Relaxed structures: HfTi3C2N2

One point defect at a time was put into HfTi3C2N2: Ti vacancy (next to 3 C and 3 N); Hf-on-Ti antisite (next to 3 C and 3 N); O interstitial. The perfect cell has 32 atoms. Its lattice was held, and the atoms relaxed.

HfTi3C2N2 (R-3m), relaxed in r2SCAN:
{"group": "R-3m", "cell": {"a": 3.09, "c": 30.198}, "sites": [["C", "6c", 0, 0, 0.3796], ["Hf", "3a", 0, 0, 0], ["N", "6c", 0, 0, 0.1275], ["Ti", "3b", 0, 0, 0.5], ["Ti", "6c", 0, 0, 0.2479]]}

HfTi3C2N2 (R-3m), relaxed in r2SCAN+D3(BJ):
{"group": "R-3m", "cell": {"a": 3.078, "c": 30.078}, "sites": [["C", "6c", 0, 0, 0.3796], ["Hf", "3a", 0, 0, 0], ["N", "6c", 0, 0, 0.1275], ["Ti", "3b", 0, 0, 0.5], ["Ti", "6c", 0, 0, 0.2478]]}

A neutral Ti vacancy (next to 3 C and 3 N) in HfTi3C2N2 (R-3m), 32-atom cell, relaxed in r2SCAN:
{"group": "R3m", "cell": {"a": 6.18, "c": 30.198}, "sites": [["C", "3a", 0, 0, 0.3799], ["C", "3a", 0, 0, 0.6207], ["C", "9b", 0.1669, 0.3339, 0.9534], ["C", "9b", 0.1719, 0.3439, 0.7122], ["Hf", "3a", 0, 0, 0.9989], ["Hf", "9b", 0.1681, 0.3362, 0.3352], ["N", "3a", 0, 0, 0.1265], ["N", "3a", 0, 0, 0.8713], ["N", "9b", 0.0034, 0.5017, 0.8729], ["N", "9b", 0.0131, 0.5066, 0.1312], ["Ti", "3a", 0, 0, 0.2481], ["Ti", "3a", 0, 0, 0.4992], ["Ti", "9b", 0.0016, 0.5008, 0.2484], ["Ti", "9b", 0.008, 0.504, 0.7504], ["Ti", "9b", 0.0103, 0.5051, 0.4973]]}

A neutral Ti vacancy (next to 3 C and 3 N) in HfTi3C2N2 (R-3m), 32-atom cell, relaxed in PBEsol:
{"group": "R3m", "cell": {"a": 6.137, "c": 29.977}, "sites": [["C", "3a", 0, 0, 0.3795], ["C", "3a", 0, 0, 0.6201], ["C", "9b", 0.0003, 0.5001, 0.3798], ["C", "9b", 0.0084, 0.5042, 0.6207], ["Hf", "3a", 0, 0, 0.0009], ["Hf", "9b", 0.0023, 0.5012, 0.9983], ["N", "3a", 0, 0, 0.1284], ["N", "3a", 0, 0, 0.8735], ["N", "9b", 0.1683, 0.3367, 0.4605], ["N", "9b", 0.1727, 0.3454, 0.2028], ["Ti", "3a", 0, 0, 0.5005], ["Ti", "3a", 0, 0, 0.7523], ["Ti", "9b", 0.1673, 0.3346, 0.0854], ["Ti", "9b", 0.1697, 0.3394, 0.5822], ["Ti", "9b", 0.1714, 0.3428, 0.836]]}

A neutral Ti vacancy (next to 3 C and 3 N) in HfTi3C2N2 (R-3m), 32-atom cell, relaxed in r2SCAN+D3(BJ):
{"group": "R3m", "cell": {"a": 6.155, "c": 30.078}, "sites": [["C", "3a", 0, 0, 0.3799], ["C", "3a", 0, 0, 0.6206], ["C", "9b", 0.1669, 0.3338, 0.9534], ["C", "9b", 0.1716, 0.3432, 0.7124], ["Hf", "3a", 0, 0, 0.999], ["Hf", "9b", 0.1681, 0.3362, 0.3352], ["N", "3a", 0, 0, 0.1266], ["N", "3a", 0, 0, 0.8714], ["N", "9b", 0.0033, 0.5017, 0.8728], ["N", "9b", 0.0128, 0.5064, 0.131], ["Ti", "3a", 0, 0, 0.248], ["Ti", "3a", 0, 0, 0.4993], ["Ti", "9b", 0.0015, 0.5007, 0.2483], ["Ti", "9b", 0.0074, 0.5037, 0.7506], ["Ti", "9b", 0.01, 0.505, 0.4973]]}

A neutral Hf-on-Ti antisite (next to 3 C and 3 N) in HfTi3C2N2 (R-3m), 32-atom cell, relaxed in r2SCAN:
{"group": "R3m", "cell": {"a": 6.18, "c": 30.198}, "sites": [["C", "3a", 0, 0, 0.3793], ["C", "3a", 0, 0, 0.6202], ["C", "9b", 0.1669, 0.3338, 0.9535], ["C", "9b", 0.1701, 0.3401, 0.7119], ["Hf", "3a", 0, 0, 0.7536], ["Hf", "3a", 0, 0, 0.9989], ["Hf", "9b", 0.0006, 0.5003, 0.9994], ["N", "3a", 0, 0, 0.1278], ["N", "3a", 0, 0, 0.8727], ["N", "9b", 0.0009, 0.5005, 0.8729], ["N", "9b", 0.0063, 0.5031, 0.1284], ["Ti", "3a", 0, 0, 0.2479], ["Ti", "3a", 0, 0, 0.5], ["Ti", "9b", 0.0003, 0.5001, 0.2477], ["Ti", "9b", 0.0014, 0.5007, 0.7516], ["Ti", "9b", 0.1691, 0.3381, 0.8346]]}

A neutral Hf-on-Ti antisite (next to 3 C and 3 N) in HfTi3C2N2 (R-3m), 32-atom cell, relaxed in PBEsol:
{"group": "R3m", "cell": {"a": 6.137, "c": 29.977}, "sites": [["C", "3a", 0, 0, 0.3799], ["C", "3a", 0, 0, 0.6206], ["C", "9b", 0.0005, 0.5002, 0.38], ["C", "9b", 0.0073, 0.5036, 0.6214], ["Hf", "3a", 0, 0, 0.0012], ["Hf", "3a", 0, 0, 0.2463], ["Hf", "9b", 0.167, 0.3339, 0.3339], ["N", "3a", 0, 0, 0.1272], ["N", "3a", 0, 0, 0.8724], ["N", "9b", 0.1671, 0.3342, 0.4603], ["N", "9b", 0.1701, 0.3403, 0.205], ["Ti", "3a", 0, 0, 0.4998], ["Ti", "3a", 0, 0, 0.7524], ["Ti", "9b", 0.0044, 0.5022, 0.4988], ["Ti", "9b", 0.1668, 0.3336, 0.086], ["Ti", "9b", 0.1673, 0.3346, 0.5814]]}

A neutral Hf-on-Ti antisite (next to 3 C and 3 N) in HfTi3C2N2 (R-3m), 32-atom cell, relaxed in r2SCAN+D3(BJ):
{"group": "R3m", "cell": {"a": 6.155, "c": 30.078}, "sites": [["C", "3a", 0, 0, 0.3794], ["C", "3a", 0, 0, 0.6202], ["C", "9b", 0.1669, 0.3338, 0.9534], ["C", "9b", 0.1701, 0.3402, 0.7119], ["Hf", "3a", 0, 0, 0.7536], ["Hf", "3a", 0, 0, 0.9989], ["Hf", "9b", 0.0006, 0.5003, 0.9994], ["N", "3a", 0, 0, 0.1277], ["N", "3a", 0, 0, 0.8727], ["N", "9b", 0.0009, 0.5004, 0.8729], ["N", "9b", 0.0064, 0.5032, 0.1284], ["Ti", "3a", 0, 0, 0.2478], ["Ti", "3a", 0, 0, 0.5001], ["Ti", "9b", 0.0003, 0.5001, 0.2476], ["Ti", "9b", 0.0014, 0.5007, 0.7517], ["Ti", "9b", 0.169, 0.3379, 0.8345]]}

A neutral O interstitial in HfTi3C2N2 (R-3m), 32-atom cell, relaxed in r2SCAN:
33
Lattice="3.0898 -5.3516 0 3.0898 5.3516 0 0 3.5678 10.066" pbc="T T T"
Hf 0.028 -0.004 0.036
Hf 3.154 0.023 0.12
Hf 4.657 2.626 0.12
Hf 1.596 2.658 0.072
C 3.11 -3.584 1.442
C 4.669 -0.884 1.442
C 1.557 -0.887 1.472
C 3.115 1.782 1.459
Ti 3.091 -1.773 2.626
Ti 1.546 0.888 2.642
Ti 3.104 3.587 2.642
Ti 4.652 0.894 2.666
N 3.089 0.019 3.872
N 1.545 2.688 3.871
N 4.628 2.685 3.872
N 3.094 5.361 3.864
Ti 4.62 -0.839 5.014
Ti 3.074 1.805 5.038
Ti 6.136 1.788 5.014
Ti 4.601 4.491 5.077
N 3.046 -1.747 6.189
N 1.534 0.924 6.233
N 4.628 0.908 6.214
N 3.067 3.58 6.233
Ti 1.411 2.765 7.22
Ti 3.127 -0.034 7.495
Ti 4.693 2.679 7.495
Ti 3.064 5.379 7.53
C 3.264 1.695 8.7
C 4.636 4.471 8.717
C 1.51 4.583 8.661
C 2.976 7.121 8.661
O 2.1 2.367 8.936

A neutral O interstitial in HfTi3C2N2 (R-3m), 32-atom cell, relaxed in PBEsol:
33
Lattice="3.0685 -5.3149 0 3.0685 5.3149 0 0 3.5432 9.9923" pbc="T T T"
Hf 0.028 -0.004 0.036
Hf 3.134 0.028 0.124
Hf 1.582 2.642 0.072
Hf 4.622 2.604 0.124
C 3.09 -3.561 1.436
C 4.639 -0.878 1.436
C 1.546 -0.881 1.466
C 3.089 1.772 1.458
Ti 3.071 -1.761 2.62
Ti 1.536 0.884 2.633
Ti 3.081 3.561 2.633
Ti 4.62 0.888 2.653
N 3.068 0.017 3.841
N 1.535 2.669 3.84
N 4.598 2.668 3.841
N 3.074 5.324 3.835
Ti 4.591 -0.836 4.98
Ti 3.059 1.789 4.998
Ti 6.098 1.775 4.98
Ti 4.572 4.459 5.036
N 3.026 -1.735 6.14
N 1.524 0.911 6.186
N 4.596 0.902 6.172
N 3.052 3.557 6.186
Ti 1.409 2.741 7.162
Ti 3.099 -0.036 7.421
Ti 4.66 2.667 7.421
Ti 3.045 5.34 7.462
C 3.226 1.693 8.628
C 1.504 4.548 8.596
C 2.96 7.071 8.596
C 4.607 4.439 8.65
O 2.069 2.361 8.88

A neutral O interstitial in HfTi3C2N2 (R-3m), 32-atom cell, relaxed in r2SCAN+D3(BJ):
33
Lattice="3.0776 -5.3305 0 3.0776 5.3305 0 0 3.5537 10.026" pbc="T T T"
Hf 0.031 -0.006 0.034
Hf 3.144 0.025 0.12
Hf 1.589 2.648 0.071
Hf 4.639 2.613 0.12
C 3.098 -3.57 1.437
C 4.652 -0.88 1.437
C 1.551 -0.884 1.469
C 3.102 1.775 1.456
Ti 3.08 -1.766 2.618
Ti 1.54 0.885 2.633
Ti 3.092 3.572 2.633
Ti 4.634 0.89 2.658
N 3.083 5.339 3.849
N 3.077 0.018 3.857
N 1.539 2.677 3.857
N 4.611 2.675 3.857
Ti 4.603 -0.837 4.996
Ti 3.064 1.796 5.018
Ti 6.114 1.781 4.996
Ti 4.584 4.473 5.055
N 3.034 -1.74 6.163
N 1.528 0.918 6.208
N 4.609 0.905 6.189
N 3.057 3.566 6.208
Ti 1.408 2.753 7.192
Ti 3.111 -0.033 7.461
Ti 4.672 2.671 7.461
Ti 3.052 5.357 7.497
C 1.505 4.566 8.624
C 2.963 7.093 8.624
C 3.245 1.692 8.662
C 4.618 4.453 8.68
O 2.083 2.363 8.907
